Computed properties of Zr2ScRhCu2Al3 (Amm2)

Zr2ScRhCu2Al3 was derived from Zr3RhCu2Al3 (P-62m) by replacing 33.3% of the Zr by Sc in an ordered pattern.

How was it computed?
VASP relaxed the cell in r2SCAN, with PBE PAW potentials (Al, Sc_sv, Cu, Zr_sv, Rh_pv), a 500 eV cutoff, Gaussian smearing of 0.1 eV. That geometry also served for vdW-DF3-opt1 (Quantum ESPRESSO). A copy was also relaxed with PBEsol (VASP) and the machine-learned potential MACE-MPA-0.

Computing times, on virtual CPUs of a shared Intel Xeon server
Method | k-points | One run
r2SCAN (VASP) | 5×5×7 | not given
r2SCAN (GPAW) | 5×5×7 | 11 min on 8 CPUs
PBEsol (VASP) | 5×5×7 | not given
vdW-DF3-opt1 (Quantum ESPRESSO) | 5×5×7 | not given
r2SCAN+rVV10 (VASP) | 5×5×7 | not given
MACE-MPA-0 | n/a | under 1 s on 1 CPU
One run is the wall time to compute the 9-atom cell from scratch, at fixed geometry with those k-points, plus any analysis of its bands, orbitals and charges, which differs between methods.

vdW-DF3-opt1 is a nonlocal van der Waals functional of the third generation, whose exchange and kernel were fitted together to molecular dimers. The density of states is a broadened average over interpolated bands, and can be 20% or more from the value at the Fermi level itself. A review of the runs doubts the density of states, as the average over energy may be far from the value at the Fermi level itself, and can even change the other way.

What does the calculation predict?
Formation energy (eV/atom): r2SCAN gives −0.638, PBEsol gives −0.587, MACE-MPA-0 gives −0.606
Volume per atom (Å³): r2SCAN gives 16.81, PBEsol gives 16.51, MACE-MPA-0 gives 17.16
Bulk modulus (GPa): MACE-MPA-0 gives 102
Density of states within 0.4 eV of E_F (states/eV per atom): r2SCAN gives 0.72, PBEsol gives 0.80, vdW-DF3-opt1 gives 0.79

It has no band gap in r2SCAN.

What is known of its stability?
At 0 K, MACE-MPA-0 finds no imaginary vibration in a supercell of 72 atoms.

Where are the atoms?
data_Zr2ScRhCu2Al3
_symmetry_space_group_name_H-M 'Amm2'
_symmetry_Int_Tables_number 38
_cell_length_a 4.098
_cell_length_b 11.233
_cell_length_c 6.573
_cell_angle_alpha 90
_cell_angle_beta 90
_cell_angle_gamma 90
loop_
_atom_site_label
_atom_site_fract_x
_atom_site_fract_y
_atom_site_fract_z
Al1 0.5 0 0.7573
Al2 0.5 0.1228 0.1217
Cu1 0.5 0.3338 0
Sc1 0 0 0.4188
Zr1 0 0.2912 0.2889
Rh1 0 0 0.0027